Relaxed structures: TiAl3

Hydrostatic pressure was applied to TiAl3. The atoms and the lattice relaxed at each pressure.

TiAl3 (I4/mmm), relaxed in rVV10 (VASP):
{"group": "I4/mmm", "cell": {"a": 3.837, "c": 8.614}, "sites": [["Al", "2b", 0, 0, 0.5], ["Al", "4d", 0, 0.5, 0.25], ["Ti", "2a", 0, 0, 0]]}

TiAl3 (I4/mmm), at 3 GPa, relaxed in rVV10 (VASP):
{"group": "I4/mmm", "cell": {"a": 3.805, "c": 8.535}, "sites": [["Al", "2b", 0, 0, 0.5], ["Al", "4d", 0, 0.5, 0.25], ["Ti", "2a", 0, 0, 0]]}

TiAl3 (I4/mmm), at 6 GPa, relaxed in rVV10 (VASP):
{"group": "I4/mmm", "cell": {"a": 3.775, "c": 8.464}, "sites": [["Al", "2b", 0, 0, 0.5], ["Al", "4d", 0, 0.5, 0.25], ["Ti", "2a", 0, 0, 0]]}

TiAl3 (I4/mmm), at 9 GPa, relaxed in PBEsol (our DFT code):
{"group": "I4/mmm", "cell": {"a": 3.729, "c": 8.35}, "sites": [["Al", "2b", 0, 0, 0.5], ["Al", "4d", 0, 0.5, 0.25], ["Ti", "2a", 0, 0, 0]]}

TiAl3 (I4/mmm), at 9 GPa, relaxed in rVV10 (VASP):
{"group": "I4/mmm", "cell": {"a": 3.749, "c": 8.4}, "sites": [["Al", "2b", 0, 0, 0.5], ["Al", "4d", 0, 0.5, 0.25], ["Ti", "2a", 0, 0, 0]]}

TiAl3 (I4/mmm), at 9 GPa, relaxed in r2SCAN (our DFT code):
{"group": "I4/mmm", "cell": {"a": 3.739, "c": 8.364}, "sites": [["Al", "2b", 0, 0, 0.5], ["Al", "4d", 0, 0.5, 0.25], ["Ti", "2a", 0, 0, 0]]}

TiAl3 (I4/mmm), at 9 GPa, relaxed in PBE (CP2K):
{"group": "I4/mmm", "cell": {"a": 3.751, "c": 8.392}, "sites": [["Al", "2b", 0, 0, 0.5], ["Al", "4d", 0, 0.5, 0.25], ["Ti", "2a", 0, 0, 0]]}
